Relaxed structures: BiF3

Films of BiF3 were cut with (001) or (100) faces. Each has the bulk's composition, and bare surfaces. The in-plane lattice was held at the bulk's, and all atoms relaxed.

The (001) surface of BiF3 (Pnma), 7.6 Å film, relaxed in PBE (Quantum ESPRESSO):
24
Lattice="6.5528 0 0 0 7.1163 0 0 0 19.6423" pbc="T T F"
F 5.804 3.725 6.305
F 5.804 6.95 6.305
F 3.394 1.779 7.083
Bi 0.777 5.337 7.247
Bi 5.535 1.779 7.475
F 1.062 0.406 8.083
F 1.062 3.152 8.083
F 2.829 5.337 8.145
F 6.208 5.337 9.036
F 4.409 0.4 9.1
F 4.409 3.158 9.1
Bi 2.496 1.779 9.434
Bi 4.057 5.337 10.209
F 2.144 3.958 10.542
F 2.144 6.716 10.542
F 0.345 1.779 10.607
F 3.724 1.779 11.497
F 5.49 3.964 11.56
F 5.49 6.71 11.56
Bi 1.018 5.337 12.168
Bi 5.776 1.779 12.395
F 3.158 5.337 12.559
F 0.748 0.167 13.337
F 0.748 3.391 13.337

The (100) surface of BiF3 (Pnma), 9.8 Å film, relaxed in PBE (Quantum ESPRESSO):
24
Lattice="5.1054 0 0 0 7.1163 0 0 0 21.6321" pbc="T T F"
F 4.657 3.857 6.292
F 4.657 6.818 6.292
Bi 0.255 1.779 6.863
F 1.897 5.337 7.372
F 3.395 1.779 7.667
Bi 5.024 5.337 8.032
F 0.729 0.489 8.59
F 0.729 3.069 8.59
F 3.351 3.975 9.822
F 3.351 6.699 9.822
Bi 2.505 1.779 10.165
F 0.77 5.337 10.313
F 4.336 1.779 11.319
Bi 2.6 5.337 11.468
F 1.754 0.417 11.81
F 1.754 3.141 11.81
F 4.376 4.047 13.043
F 4.376 6.628 13.043
Bi 0.081 1.779 13.6
F 1.711 5.337 13.965
F 3.208 1.779 14.26
Bi 4.85 5.337 14.769
F 0.449 0.298 15.34
F 0.449 3.26 15.34
